Relaxed structures: Si3N4

In Si3N4, one Si atom in 12 (site 2 of 2) was replaced by In or Sn. All runs used one cell of 28 atoms, in which the atoms and the lattice relaxed.

Si3N4 (P31c), relaxed in r2SCAN+rVV10:
{"group": "P31c", "cell": {"a": 7.743, "c": 5.613}, "sites": [["N", "2a", 0, 0, 0.2068], ["N", "2b", "1/3", "2/3", 0.0569], ["N", "6c", 0.0029, 0.3181, 0.9609], ["N", "6c", 0.0456, 0.6555, 0.7276], ["Si", "6c", 0.082, 0.5696, 0.0004], ["Si", "6c", 0.0862, 0.2535, 0.7076]]}

In substituting for Si (site 2 of 2) in Si3N4 (P31c), 1 in 12, spin-polarized, relaxed in r2SCAN:
28
Lattice="0.0067 -0.0083 5.6523 7.9056 -0.0523 0.009 -3.9981 6.8951 -0.0143" pbc="T T T"
Si 1.309 3.57 0.008
Si 0.201 6.327 0.018
Si -1.622 3.845 0.055
N -0.064 4.613 0.304
Si 1.715 0.71 1.123
Si 6.632 1.058 1.211
Si 3.626 5.093 1.184
N -3.908 6.887 1.154
N 5.125 0.219 1.297
N 1.654 2.44 1.298
N 5.101 4.133 1.32
N 2.639 0.043 2.375
N 6.6 2.092 2.613
N 2.736 4.658 2.64
Si 4.226 0.528 2.774
Si 2.335 2.959 2.835
Si 5.291 3.218 2.826
N 3.902 2.215 3.068
In -2.387 6.185 3.926
N 7.644 0.047 4.002
Si -0.376 1.8 4.019
Si 2.468 5.719 3.994
N 1.153 2.692 4.117
N 0.92 6.497 4.073
N -2.26 4.188 4.181
N 2.671 0.149 5.5
N -1.153 2.175 5.525
N 2.612 4.737 5.457

In substituting for Si (site 2 of 2) in Si3N4 (P31c), 1 in 12, spin-polarized, relaxed in PBEsol:
28
Lattice="0.0065 -0.0081 5.6631 7.9247 -0.0505 0.0088 -4.0062 6.9033 -0.014" pbc="T T T"
Si 1.305 3.571 0.01
Si 0.199 6.34 0.021
Si -1.626 3.857 0.06
N -0.066 4.622 0.309
Si 1.728 0.702 1.12
Si 6.65 1.057 1.214
Si 3.632 5.099 1.185
N -3.915 6.892 1.152
N 5.14 0.218 1.303
N 1.652 2.44 1.303
N 5.111 4.142 1.322
N 2.649 0.037 2.379
N 6.614 2.1 2.616
N 2.746 4.659 2.645
Si 4.235 0.526 2.785
Si 2.34 2.955 2.841
Si 5.298 3.229 2.829
N 3.912 2.219 3.08
In -2.386 6.203 3.932
N 7.668 0.047 4.004
Si -0.373 1.804 4.025
Si 2.476 5.724 4.002
N 1.155 2.697 4.124
N 0.928 6.505 4.085
N -2.269 4.2 4.191
N 2.681 0.165 5.49
N -1.148 2.182 5.538
N 2.614 4.74 5.469

In substituting for Si (site 2 of 2) in Si3N4 (P31c), 1 in 12, spin-polarized, relaxed in r2SCAN+rVV10:
28
Lattice="0.0059 -0.0085 5.6448 7.8971 -0.0529 0.008 -3.9944 6.8854 -0.0141" pbc="T T T"
Si 1.306 3.565 0.01
Si 0.201 6.32 0.018
Si -1.622 3.841 0.059
N -0.065 4.609 0.31
Si 1.712 0.709 1.117
N -3.903 6.876 1.15
Si 6.627 1.056 1.208
Si 3.621 5.085 1.18
N 5.122 0.216 1.295
N 1.649 2.436 1.299
N 5.094 4.128 1.32
N 2.639 0.036 2.364
N 6.593 2.091 2.607
N 2.731 4.65 2.634
Si 4.222 0.524 2.77
Si 2.331 2.953 2.833
Si 5.284 3.213 2.824
N 3.896 2.209 3.07
In -2.387 6.177 3.917
N 7.636 0.046 3.993
Si -0.377 1.797 4.014
Si 2.466 5.709 3.987
N 1.15 2.687 4.113
N 0.918 6.484 4.066
N -2.261 4.184 4.179
N 2.61 4.726 5.447
N 2.67 0.158 5.484
N -1.155 2.172 5.517

Sn substituting for Si (site 2 of 2) in Si3N4 (P31c), 1 in 12, relaxed in r2SCAN:
28
Lattice="0.0031 -0.0104 5.6844 7.8684 -0.0347 0.0044 -3.9642 6.8396 -0.0147" pbc="T T T"
Si 1.327 3.52 0.002
Si 0.216 6.279 0.013
Si -1.601 3.834 0.051
N -0.039 4.568 0.293
Si 1.702 0.657 1.149
Si 6.597 1.073 1.207
Si 3.602 5.074 1.186
N -3.887 6.826 1.165
N 5.08 0.24 1.301
N 1.659 2.398 1.299
N 5.09 4.131 1.316
N 2.606 0.04 2.445
N 6.58 2.105 2.62
N 2.72 4.628 2.644
Si 4.201 0.538 2.795
Si 2.325 2.927 2.837
Si 5.274 3.23 2.826
N 3.904 2.224 3.085
N 7.635 0.039 4.023
Si -0.377 1.775 4.037
Si 2.476 5.669 4.015
Sn -2.348 6.207 3.972
N 1.157 2.651 4.135
N 0.939 6.463 4.101
N -2.241 4.235 4.188
N 2.627 0.119 5.524
N -1.18 2.157 5.531
N 2.617 4.689 5.478

Sn substituting for Si (site 2 of 2) in Si3N4 (P31c), 1 in 12, relaxed in PBEsol:
28
Lattice="0.0024 -0.01 5.6951 7.8853 -0.0356 0.0034 -3.9735 6.8543 -0.0138" pbc="T T T"
Si 1.322 3.523 0.004
Si 0.222 6.29 0.015
Si -1.606 3.849 0.055
N -0.04 4.579 0.3
Si 1.705 0.656 1.146
Si 6.615 1.076 1.208
Si 3.608 5.085 1.188
N -3.895 6.84 1.166
N 5.097 0.236 1.304
N 1.655 2.4 1.304
N 5.099 4.144 1.319
N 2.619 0.034 2.442
N 6.586 2.11 2.624
N 2.728 4.631 2.65
Si 4.219 0.54 2.801
Si 2.328 2.926 2.843
Si 5.277 3.242 2.832
N 3.909 2.227 3.095
N 7.653 0.039 4.027
Si -0.38 1.782 4.044
Si 2.481 5.677 4.022
Sn -2.353 6.223 3.974
N 1.158 2.654 4.144
N 0.943 6.476 4.11
N -2.252 4.248 4.199
N 2.637 0.124 5.525
N -1.18 2.167 5.542
N 2.616 4.698 5.49

Sn substituting for Si (site 2 of 2) in Si3N4 (P31c), 1 in 12, relaxed in r2SCAN+rVV10:
28
Lattice="0.0028 -0.0108 5.6774 7.8591 -0.0351 0.0039 -3.96 6.8303 -0.0149" pbc="T T T"
Si 1.325 3.514 0.004
Si 0.216 6.272 0.014
Si -1.6 3.829 0.054
N -0.039 4.563 0.298
Si 1.7 0.656 1.145
Si 6.591 1.072 1.204
Si 3.598 5.066 1.182
N -3.882 6.816 1.161
N 5.076 0.238 1.3
N 1.655 2.393 1.3
N 5.083 4.125 1.316
N 2.605 0.032 2.436
N 6.573 2.104 2.615
N 2.714 4.621 2.638
Si 4.197 0.534 2.792
Si 2.321 2.922 2.836
Si 5.266 3.225 2.824
N 3.898 2.219 3.087
N 7.626 0.039 4.016
Si -0.378 1.773 4.031
Si 2.472 5.659 4.008
Sn -2.346 6.199 3.964
N 1.154 2.647 4.132
N 0.938 6.451 4.096
N -2.241 4.23 4.185
N 2.627 0.128 5.511
N -1.182 2.153 5.522
N 2.616 4.679 5.468
